Relaxed structures: Cd5HgS6

In Cd5HgS6, one Cd atom in 10 (site 1 of 5) was replaced by Al or In. All runs used one cell of 24 atoms, in which the atoms and the lattice relaxed.

Cd5HgS6 (Pm), relaxed in r2SCAN (VASP):
{"group": "Pm", "cell": {"a": 7.214, "b": 4.169, "c": 10.202, "beta": 90.02}, "sites": [["Cd", "1a", 0.0009, 0, 0.9991], ["Cd", "1a", 0.3326, 0, 0.6663], ["Cd", "1a", 0.6666, 0, 0.3346], ["Cd", "1b", 0.1667, 0.5, 0.3336], ["Cd", "1b", 0.8338, 0.5, 0.6668], ["Hg", "1b", 0.4997, 0.5, 0.9998], ["S", "1a", 0.333, 0, 0.4163], ["S", "1a", 0.6693, 0, 0.0849], ["S", "1a", 0.9999, 0, 0.7498], ["S", "1b", 0.1642, 0.5, 0.0839], ["S", "1b", 0.4997, 0.5, 0.7478], ["S", "1b", 0.8335, 0.5, 0.417]]}

Al substituting for Cd (site 1 of 5) in Cd5HgS6 (Pm), 1 in 10, relaxed in r2SCAN (VASP):
24
Lattice="7.2214 -4.1514 -0.0146 -7.2214 -4.1514 0.0146 0.0206 4.1514 -10.1525" pbc="T T T"
Hg -3.543 -2.087 -10.111
Hg -3.543 2.087 -10.111
S 0.021 0 -7.871
S 0.02 -4.151 -7.646
S -3.636 -2.082 -7.533
S 3.585 -2.07 -7.547
Cd -1.197 -2.072 -6.851
Cd -1.197 2.072 -6.851
Cd 2.393 -4.151 -6.735
Cd 2.391 0 -6.688
S -1.165 -2.064 -4.306
S 6.056 -2.087 -4.321
S 2.404 -4.151 -4.196
S 2.404 0 -4.104
Cd -2.386 0 -3.457
Cd -2.337 -4.151 -3.409
Cd 1.183 -6.195 -3.328
Cd 1.183 -2.108 -3.328
S 4.835 -4.151 -0.942
S -2.135 -4.151 -0.818
S 1.074 -6.046 -0.748
S 1.074 -2.257 -0.748
Al 0.002 -4.151 -0.023
Cd 7.186 -4.151 -0.035

Al substituting for Cd (site 1 of 5) in Cd5HgS6 (Pm), 1 in 10, relaxed in PBEsol (VASP):
24
Lattice="7.1479 -4.1195 -0.0071 -7.1479 -4.1195 0.0071 0.01 4.1195 -10.0829" pbc="T T T"
Hg -3.519 -2.081 -10.041
Hg 3.628 -2.039 -10.048
S 0.014 0 -7.797
S 0.013 -4.119 -7.591
S -3.602 -2.064 -7.496
S 3.546 -2.056 -7.504
Cd -1.187 -2.056 -6.795
Cd -1.187 2.056 -6.795
Cd 2.365 -4.119 -6.686
Cd 2.364 0 -6.647
S -1.164 -2.051 -4.271
S 5.984 -2.068 -4.278
S 2.374 -4.119 -4.17
S 2.372 0 -4.089
Cd -2.326 -4.119 -3.385
Cd -2.366 0 -3.436
Cd 1.168 -6.151 -3.311
Cd 1.168 -2.088 -3.311
S 4.785 -4.119 -0.93
S -2.158 -4.119 -0.81
S 1.083 -6.017 -0.749
S 1.083 -2.222 -0.749
Al -0.003 -4.119 -0.023
Cd 7.117 -4.119 -0.022

In substituting for Cd (site 1 of 5) in Cd5HgS6 (Pm), 1 in 10, relaxed in r2SCAN (VASP):
24
Lattice="7.2556 -4.1867 0.0004 -7.2556 -4.1867 -0.0004 -0.0005 4.1867 -10.2457" pbc="T T T"
Hg -3.583 -2.135 -10.197
Hg 3.673 -2.052 -10.197
Cd 7.241 0 -10.239
S 0.002 -4.187 -7.695
S -0.002 0 -7.743
S -3.646 -2.093 -7.625
S 3.61 -2.094 -7.624
Cd 2.4 -4.187 -6.806
Cd -1.22 -2.112 -6.845
Cd 6.035 -2.075 -6.844
Cd 2.419 0 -6.787
S 2.409 -4.187 -4.251
S -1.202 -2.089 -4.297
S 6.053 -2.097 -4.296
S 2.404 0 -4.225
Cd -2.407 -4.187 -3.463
Cd -2.418 0 -3.462
Cd 1.197 -6.27 -3.425
Cd 1.197 -2.103 -3.425
S -2.376 -4.187 -0.88
S 4.877 -4.187 -0.912
S 1.184 -6.248 -0.84
S 1.184 -2.125 -0.84
In -0.014 -4.187 -0.03

In substituting for Cd (site 1 of 5) in Cd5HgS6 (Pm), 1 in 10, relaxed in PBEsol (VASP):
24
Lattice="7.1888 -4.1515 0.0024 -7.1888 -4.1515 -0.0024 -0.0034 4.1515 -10.1623" pbc="T T T"
Hg -3.559 -2.114 -10.117
Hg 3.63 -2.037 -10.115
Cd 7.17 0 -10.149
S -0.004 0 -7.662
S 0 -4.151 -7.629
S -3.611 -2.075 -7.573
S 3.577 -2.077 -7.57
Cd 2.38 -4.151 -6.752
Cd -1.209 -2.093 -6.784
Cd 5.98 -2.058 -6.782
Cd 2.399 0 -6.736
S -1.195 -2.072 -4.256
S 5.994 -2.079 -4.254
S 2.388 -4.151 -4.219
S 2.383 0 -4.198
Cd 1.186 -6.219 -3.401
Cd -2.388 -4.151 -3.433
Cd 1.186 -2.084 -3.401
Cd -2.397 0 -3.43
S -2.376 -4.151 -0.873
S 4.825 -4.151 -0.897
S 1.185 -6.209 -0.84
S 1.185 -2.093 -0.84
In -0.014 -4.151 -0.027
